Relaxed structures: ZrSn2S5Se

In ZrSn2S5Se, one S atom in 15 (site 2 of 5) was replaced by Cl or Te. All runs used one cell of 27 atoms, in which the atoms and the lattice relaxed.

ZrSn2S5Se (Cm), relaxed in r2SCAN+D3(BJ):
{"group": "Cm", "cell": {"a": 13.616, "b": 3.68, "c": 8.82, "beta": 105.28}, "sites": [["S", "2a", 0.0312, 0, 0.2979], ["S", "2a", 0.1409, 0.5, 0.0305], ["S", "2a", 0.195, 0.5, 0.6377], ["S", "2a", 0.3006, 0, 0.3667], ["S", "2a", 0.4667, 0.5, 0.6889], ["Se", "2a", 0.3609, 0, 0.9807], ["Sn", "2a", 0.1649, 0.5, 0.3381], ["Sn", "2a", 0.3309, 0, 0.6695], ["Zr", "2a", 0.009, 0, 0.99]]}

Cl substituting for S (site 2 of 5) in ZrSn2S5Se (Cm), 1 in 15, relaxed in r2SCAN+D3(BJ):
27
Lattice="-6.8541 -5.5146 -0.1654 6.8541 -5.5146 0.1654 -2.3944 0 8.47" pbc="T T T"
S 1.841 -5.515 0.213
S 1.829 -9.181 0.306
S 1.829 -1.848 0.306
S -7.163 -5.515 2.384
S -0.269 -7.327 2.55
S -0.269 -3.702 2.55
Sn 1.518 -5.515 2.724
Sn 1.46 -9.197 2.912
Sn 1.46 -1.832 2.912
S -3.606 -5.515 3.039
S 3.249 -7.331 3.222
S 3.249 -3.698 3.222
S -5.702 -7.369 5.299
S -5.702 -3.66 5.299
Cl 1.088 -5.515 5.454
Sn -3.818 -9.1 5.62
Sn -3.933 -5.515 5.614
Sn -3.818 -1.929 5.62
S -2.068 -7.307 5.858
S -2.068 -3.722 5.858
S 4.698 -5.515 6.014
Se -4.275 -9.202 8.234
Se -4.275 -1.827 8.234
Zr -9.107 -5.515 8.298
Se -4.283 -5.515 8.268
Zr -2.316 -7.365 8.435
Zr -2.316 -3.664 8.435

Cl substituting for S (site 2 of 5) in ZrSn2S5Se (Cm), 1 in 15, relaxed in rVV10:
27
Lattice="-6.8204 -5.622 -0.2529 6.8204 -5.622 0.2529 -2.2761 0 8.5348" pbc="T T T"
S 1.892 -5.622 0.202
S 1.88 -9.36 0.29
S 1.88 -1.884 0.29
S -7.156 -5.622 2.284
S -0.289 -7.469 2.534
S -0.289 -3.775 2.534
Sn 1.532 -5.622 2.772
Sn 1.45 -9.373 2.989
S -3.543 -5.622 3.035
Sn 1.45 -1.871 2.989
S 3.297 -7.48 3.29
S 3.297 -3.764 3.29
S -5.695 -7.522 5.33
S -5.695 -3.722 5.33
Cl 1.07 -5.622 5.548
Sn -3.746 -9.281 5.665
Sn -3.901 -5.622 5.675
Sn -3.746 -1.963 5.665
S -1.956 -7.446 5.869
S -1.956 -3.798 5.869
S 4.799 -5.622 6.127
Zr -8.879 -5.622 8.239
Se -4.135 -9.382 8.341
Se -4.135 -1.862 8.341
Zr -2.121 -7.516 8.445
Se -4.141 -5.622 8.381
Zr -2.121 -3.728 8.445

Te substituting for S (site 2 of 5) in ZrSn2S5Se (Cm), 1 in 15, relaxed in r2SCAN+D3(BJ):
27
Lattice="-6.8781 -5.5584 -0.0824 6.8781 -5.5584 0.0824 -2.5117 0 8.558" pbc="T T T"
S 1.857 -9.251 0.271
S 1.828 -5.558 0.314
S 1.857 -1.865 0.271
S -7.125 -5.558 2.445
S -0.307 -7.449 2.529
S -0.307 -3.668 2.529
Sn -5.413 -7.402 2.814
Sn -5.413 -3.715 2.814
Sn 1.426 -5.558 2.853
S -3.623 -5.558 3.09
S 3.206 -7.412 3.191
S 3.206 -3.705 3.191
S -5.753 -7.363 5.369
S -5.753 -3.754 5.369
Te 0.759 -5.558 5.635
Sn -3.99 -9.218 5.708
Sn -3.976 -5.558 5.662
Sn -3.99 -1.899 5.708
S -2.197 -7.423 5.919
S -2.197 -3.694 5.919
S 4.658 -5.558 5.982
Se -4.363 -5.558 8.316
Se -4.335 -9.279 8.394
Zr -9.201 -5.558 8.369
Se -4.335 -1.838 8.394
Zr -2.413 -7.432 8.533
Zr -2.413 -3.684 8.533

Te substituting for S (site 2 of 5) in ZrSn2S5Se (Cm), 1 in 15, relaxed in rVV10:
27
Lattice="-6.8255 -5.6599 -0.1737 6.8255 -5.6599 0.1737 -2.3798 0 8.6403" pbc="T T T"
S 1.879 -9.421 0.244
S 1.879 -1.899 0.244
S 1.844 -5.66 0.312
S -7.074 -5.66 2.356
S -0.321 -7.585 2.548
S -0.321 -3.735 2.548
Sn -5.345 -7.535 2.794
Sn -5.345 -3.785 2.794
Sn 1.458 -5.66 2.902
S -3.508 -5.66 3.076
S 3.268 -7.557 3.256
S 3.268 -3.763 3.256
S -5.705 -7.496 5.391
S -5.705 -3.824 5.391
Sn -3.893 -5.66 5.711
Te 0.756 -5.66 5.745
Sn -3.89 -9.38 5.752
Sn -3.89 -1.94 5.752
S -2.059 -7.558 5.971
S -2.059 -3.762 5.971
S 4.756 -5.66 6.105
Zr -8.97 -5.66 8.314
Se -4.245 -5.66 8.411
Se -4.212 -9.459 8.5
Se -4.212 -1.861 8.5
Zr -2.263 -7.584 8.618
Zr -2.263 -3.736 8.618
